Relaxed structures: NbMoS3Se

In NbMoS3Se at 6 GPa, every Nb atom was replaced by Sn or Re. Each began in the structure of NbMoS3Se, and the atoms and the lattice relaxed at 6 GPa within its symmetry.

SnMoS3Se (P3m1), at 6 GPa, relaxed in PBE+D3(BJ) (VASP):
{"group": "P3m1", "cell": {"a": 3.338, "c": 11.329}, "sites": [["Mo", "1c", "2/3", "1/3", 0.758], ["S", "1a", 0, 0, 0.8878], ["S", "1c", "2/3", "1/3", 0.1029], ["S", "1c", "2/3", "1/3", 0.3924], ["Se", "1a", 0, 0, 0.612], ["Sn", "1a", 0, 0, 0.2469]]}

ReMoS3Se (P3m1), at 6 GPa, relaxed in PBE+D3(BJ) (VASP):
{"group": "P3m1", "cell": {"a": 3.122, "c": 11.563}, "sites": [["Mo", "1c", "2/3", "1/3", 0.7581], ["Re", "1a", 0, 0, 0.247], ["S", "1a", 0, 0, 0.892], ["S", "1c", "2/3", "1/3", 0.1123], ["S", "1c", "2/3", "1/3", 0.3827], ["Se", "1a", 0, 0, 0.6078]]}
